Relaxed structures: Sr2TiPbO6

Hydrostatic pressure was applied to Sr2TiPbO6. The atoms and the lattice relaxed at each pressure.

Sr2TiPbO6 (P4/mmm), at 1.5 GPa, relaxed in PBE (VASP):
{"group": "P4/mmm", "cell": {"a": 4.114, "c": 8.177}, "sites": [["O", "2e", 0, 0.5, 0.5], ["O", "2f", 0, 0.5, 0], ["O", "2g", 0, 0, 0.2675], ["Pb", "1a", 0, 0, 0], ["Sr", "2h", 0.5, 0.5, 0.2684], ["Ti", "1b", 0, 0, 0.5]]}

Sr2TiPbO6 (P4/mmm), at 3 GPa, relaxed in PBE (VASP):
{"group": "P4/mmm", "cell": {"a": 4.099, "c": 8.148}, "sites": [["O", "2e", 0, 0.5, 0.5], ["O", "2f", 0, 0.5, 0], ["O", "2g", 0, 0, 0.2672], ["Pb", "1a", 0, 0, 0], ["Sr", "2h", 0.5, 0.5, 0.268], ["Ti", "1b", 0, 0, 0.5]]}

Sr2TiPbO6 (P4/mmm), at 6 GPa, relaxed in PBE (VASP):
{"group": "P4/mmm", "cell": {"a": 4.073, "c": 8.096}, "sites": [["O", "2e", 0, 0.5, 0.5], ["O", "2f", 0, 0.5, 0], ["O", "2g", 0, 0, 0.2667], ["Pb", "1a", 0, 0, 0], ["Sr", "2h", 0.5, 0.5, 0.2673], ["Ti", "1b", 0, 0, 0.5]]}
